Relaxed structures: Pd2Al3

The amount of W in Pd2Al3 was varied, by putting it in place of one Al atom (6-fold site) in cells of 70, 45 and 30 atoms. In each cell the atoms and the lattice relaxed.

Pd2Al3 (P-3m1), relaxed in WC (Quantum ESPRESSO):
{"group": "P-3m1", "cell": {"a": 4.206, "c": 5.173}, "sites": [["Al", "1a", 0, 0, 0], ["Al", "2d", "1/3", "2/3", 0.6451], ["Pd", "2d", "1/3", "2/3", 0.1569]]}

Pd2Al3 (P-3m1), relaxed in r2SCAN+SOC (our DFT code):
{"group": "P-3m1", "cell": {"a": 4.211, "c": 5.174}, "sites": [["Al", "1a", 0, 0, 0], ["Al", "2d", "1/3", "2/3", 0.6457], ["Pd", "2d", "1/3", "2/3", 0.1571]]}

W substituting for Al (6-fold site) in Pd2Al3 (P-3m1), 2.38% W, relaxed in r2SCAN (our DFT code):
{"group": "P-3", "cell": {"a": 11.176, "c": 10.33}, "sites": [["Al", "1b", 0, 0, 0.5], ["Al", "2d", "1/3", "2/3", 0.1771], ["Al", "2d", "1/3", "2/3", 0.6759], ["Al", "6g", 0.0477, 0.811, 0.1774], ["Al", "6g", 0.0481, 0.8076, 0.6755], ["Al", "6g", 0.0955, 0.6167, 0.8216], ["Al", "6g", 0.0956, 0.6195, 0.3226], ["Al", "6g", 0.1432, 0.4297, 0], ["Al", "6g", 0.1432, 0.4291, 0.4995], ["Pd", "2d", "1/3", "2/3", 0.4203], ["Pd", "2d", "1/3", "2/3", 0.9215], ["Pd", "6g", 0.0472, 0.8096, 0.4206], ["Pd", "6g", 0.0484, 0.8077, 0.9194], ["Pd", "6g", 0.0949, 0.6197, 0.078], ["Pd", "6g", 0.0954, 0.6189, 0.5777], ["W", "1a", 0, 0, 0]]}

W substituting for Al (6-fold site) in Pd2Al3 (P-3m1), 2.38% W, relaxed in PBEsol (our DFT code):
{"group": "P-3", "cell": {"a": 11.145, "c": 10.304}, "sites": [["Al", "1b", 0, 0, 0.5], ["Al", "2d", "1/3", "2/3", 0.1773], ["Al", "2d", "1/3", "2/3", 0.6761], ["Al", "6g", 0.0475, 0.8117, 0.1772], ["Al", "6g", 0.0481, 0.8076, 0.6757], ["Al", "6g", 0.0954, 0.6166, 0.8213], ["Al", "6g", 0.0955, 0.6196, 0.3223], ["Al", "6g", 0.1432, 0.4298, 0.0002], ["Al", "6g", 0.1432, 0.4291, 0.4994], ["Pd", "2d", "1/3", "2/3", 0.4209], ["Pd", "2d", "1/3", "2/3", 0.922], ["Pd", "6g", 0.0471, 0.8097, 0.4211], ["Pd", "6g", 0.0485, 0.8073, 0.9201], ["Pd", "6g", 0.095, 0.6197, 0.0775], ["Pd", "6g", 0.0954, 0.619, 0.577], ["W", "1a", 0, 0, 0]]}

W substituting for Al (6-fold site) in Pd2Al3 (P-3m1), 2.38% W, relaxed in HSE06 (our DFT code):
{"group": "P-3", "cell": {"a": 11.172, "c": 10.323}, "sites": [["Al", "1b", 0, 0, 0.5], ["Al", "2d", "1/3", "2/3", 0.3239], ["Al", "2d", "1/3", "2/3", 0.8225], ["Al", "6g", 0.0477, 0.236, 0.8223], ["Al", "6g", 0.0481, 0.2406, 0.3244], ["Al", "6g", 0.0954, 0.4788, 0.1787], ["Al", "6g", 0.0956, 0.4759, 0.6778], ["Al", "6g", 0.1432, 0.7135, 0], ["Al", "6g", 0.1433, 0.714, 0.5006], ["Pd", "2d", "1/3", "2/3", 0.0776], ["Pd", "2d", "1/3", "2/3", 0.5789], ["Pd", "6g", 0.047, 0.2374, 0.5787], ["Pd", "6g", 0.0484, 0.2404, 0.0797], ["Pd", "6g", 0.0948, 0.4751, 0.9228], ["Pd", "6g", 0.0953, 0.4762, 0.423], ["W", "1a", 0, 0, 0]]}

W substituting for Al (6-fold site) in Pd2Al3 (P-3m1), 2.38% W, relaxed in HISS (our DFT code):
{"group": "P-3", "cell": {"a": 11.154, "c": 10.301}, "sites": [["Al", "1b", 0, 0, 0.5], ["Al", "2d", "1/3", "2/3", 0.3239], ["Al", "2d", "1/3", "2/3", 0.8225], ["Al", "6g", 0.0477, 0.2361, 0.8222], ["Al", "6g", 0.0481, 0.2406, 0.3244], ["Al", "6g", 0.0954, 0.4787, 0.1786], ["Al", "6g", 0.0955, 0.4758, 0.6777], ["Al", "6g", 0.1432, 0.7136, 0], ["Al", "6g", 0.1433, 0.714, 0.5006], ["Pd", "2d", "1/3", "2/3", 0.0773], ["Pd", "2d", "1/3", "2/3", 0.5786], ["Pd", "6g", 0.047, 0.2374, 0.5783], ["Pd", "6g", 0.0484, 0.2402, 0.0794], ["Pd", "6g", 0.0948, 0.475, 0.9232], ["Pd", "6g", 0.0953, 0.4762, 0.4232], ["W", "1a", 0, 0, 0]]}

W substituting for Al (6-fold site) in Pd2Al3 (P-3m1), 3.7% W, relaxed in r2SCAN (our DFT code):
{"group": "R-3m", "cell": {"a": 12.7, "c": 15.465}, "sites": [["Al", "6c", 0, 0, 0.3328], ["Al", "18f", 0, 0.3344, 0], ["Al", "18h", 0.1108, 0.2215, 0.1182], ["Al", "18h", 0.1108, 0.2216, 0.7841], ["Al", "18h", 0.111, 0.2221, 0.4515], ["Pd", "18h", 0.1088, 0.5544, 0.6134], ["Pd", "18h", 0.1108, 0.2216, 0.281], ["Pd", "18h", 0.111, 0.5555, 0.2807], ["W", "3a", 0, 0, 0]]}

W substituting for Al (6-fold site) in Pd2Al3 (P-3m1), 3.7% W, relaxed in PBEsol (our DFT code):
{"group": "R-3m", "cell": {"a": 12.666, "c": 15.423}, "sites": [["Al", "6c", 0, 0, 0.3332], ["Al", "18f", 0, 0.3345, 0], ["Al", "18h", 0.1104, 0.2208, 0.1182], ["Al", "18h", 0.1108, 0.2215, 0.7843], ["Al", "18h", 0.111, 0.2221, 0.4517], ["Pd", "18h", 0.1085, 0.5542, 0.6138], ["Pd", "18h", 0.1108, 0.2216, 0.2814], ["Pd", "18h", 0.111, 0.5555, 0.2811], ["W", "3a", 0, 0, 0]]}

W substituting for Al (6-fold site) in Pd2Al3 (P-3m1), 3.7% W, relaxed in HSE06 (our DFT code):
{"group": "R-3m", "cell": {"a": 12.698, "c": 15.448}, "sites": [["Al", "6c", 0, 0, 0.3327], ["Al", "18f", 0, 0.3344, 0], ["Al", "18h", 0.1104, 0.2209, 0.1184], ["Al", "18h", 0.1108, 0.2215, 0.7843], ["Al", "18h", 0.1111, 0.5556, 0.1184], ["Pd", "18h", 0.1087, 0.5543, 0.6143], ["Pd", "18h", 0.1108, 0.2215, 0.2815], ["Pd", "18h", 0.1111, 0.2222, 0.6145], ["W", "3a", 0, 0, 0]]}

W substituting for Al (6-fold site) in Pd2Al3 (P-3m1), 3.7% W, relaxed in HISS (our DFT code):
{"group": "R-3m", "cell": {"a": 12.68, "c": 15.412}, "sites": [["Al", "6c", 0, 0, 0.3326], ["Al", "18f", 0, 0.3345, 0], ["Al", "18h", 0.1104, 0.2209, 0.1185], ["Al", "18h", 0.1106, 0.2213, 0.7844], ["Al", "18h", 0.111, 0.5555, 0.1183], ["Pd", "18h", 0.1083, 0.5541, 0.6148], ["Pd", "18h", 0.1108, 0.2215, 0.2817], ["Pd", "18h", 0.111, 0.222, 0.6147], ["W", "3a", 0, 0, 0]]}

W substituting for Al (6-fold site) in Pd2Al3 (P-3m1), 5.56% W, relaxed in r2SCAN (our DFT code):
{"group": "P-31m", "cell": {"a": 7.355, "c": 10.28}, "sites": [["Al", "1b", 0, 0, 0.5], ["Al", "2c", "1/3", "2/3", 0], ["Al", "2d", "1/3", "2/3", 0.5], ["Al", "6k", 0, 0.3289, 0.823], ["Al", "6k", 0, 0.337, 0.3237], ["Pd", "6k", 0, 0.3323, 0.5785], ["Pd", "6k", 0, 0.3371, 0.0806], ["W", "1a", 0, 0, 0]]}

W substituting for Al (6-fold site) in Pd2Al3 (P-3m1), 5.56% W, relaxed in PBEsol (our DFT code):
{"group": "P-31m", "cell": {"a": 7.336, "c": 10.249}, "sites": [["Al", "1b", 0, 0, 0.5], ["Al", "2c", "1/3", "2/3", 0], ["Al", "2d", "1/3", "2/3", 0.5], ["Al", "6k", 0, 0.327, 0.823], ["Al", "6k", 0, 0.3375, 0.3235], ["Pd", "6k", 0, 0.3323, 0.578], ["Pd", "6k", 0, 0.3379, 0.0799], ["W", "1a", 0, 0, 0]]}

W substituting for Al (6-fold site) in Pd2Al3 (P-3m1), 5.56% W, relaxed in WC (Quantum ESPRESSO):
{"group": "P-31m", "cell": {"a": 7.347, "c": 10.269}, "sites": [["Al", "1b", 0, 0, 0.5], ["Al", "2c", "1/3", "2/3", 0], ["Al", "2d", "1/3", "2/3", 0.5], ["Al", "6k", 0, 0.3266, 0.823], ["Al", "6k", 0, 0.3376, 0.3236], ["Pd", "6k", 0, 0.3323, 0.5784], ["Pd", "6k", 0, 0.3383, 0.0805], ["W", "1a", 0, 0, 0]]}

W substituting for Al (6-fold site) in Pd2Al3 (P-3m1), 5.56% W, relaxed in r2SCAN+SOC (our DFT code):
{"group": "P-31m", "cell": {"a": 7.354, "c": 10.282}, "sites": [["Al", "1b", 0, 0, 0.5], ["Al", "2c", "1/3", "2/3", 0], ["Al", "2d", "1/3", "2/3", 0.5], ["Al", "6k", 0, 0.3287, 0.823], ["Al", "6k", 0, 0.337, 0.3238], ["Pd", "6k", 0, 0.3323, 0.5784], ["Pd", "6k", 0, 0.3375, 0.0806], ["W", "1a", 0, 0, 0]]}

W substituting for Al (6-fold site) in Pd2Al3 (P-3m1), 5.56% W, relaxed in HSE06 (our DFT code):
{"group": "P-31m", "cell": {"a": 7.357, "c": 10.255}, "sites": [["Al", "1b", 0, 0, 0.5], ["Al", "2c", "1/3", "2/3", 0], ["Al", "2d", "1/3", "2/3", 0.5], ["Al", "6k", 0, 0.3288, 0.8227], ["Al", "6k", 0, 0.3371, 0.3232], ["Pd", "6k", 0, 0.3323, 0.5778], ["Pd", "6k", 0, 0.3365, 0.079], ["W", "1a", 0, 0, 0]]}

W substituting for Al (6-fold site) in Pd2Al3 (P-3m1), 5.56% W, relaxed in HISS (our DFT code):
{"group": "P-31m", "cell": {"a": 7.345, "c": 10.232}, "sites": [["Al", "1b", 0, 0, 0.5], ["Al", "2c", "1/3", "2/3", 0], ["Al", "2d", "1/3", "2/3", 0.5], ["Al", "6k", 0, 0.3296, 0.8226], ["Al", "6k", 0, 0.3369, 0.3232], ["Pd", "6k", 0, 0.3323, 0.5775], ["Pd", "6k", 0, 0.336, 0.0783], ["W", "1a", 0, 0, 0]]}
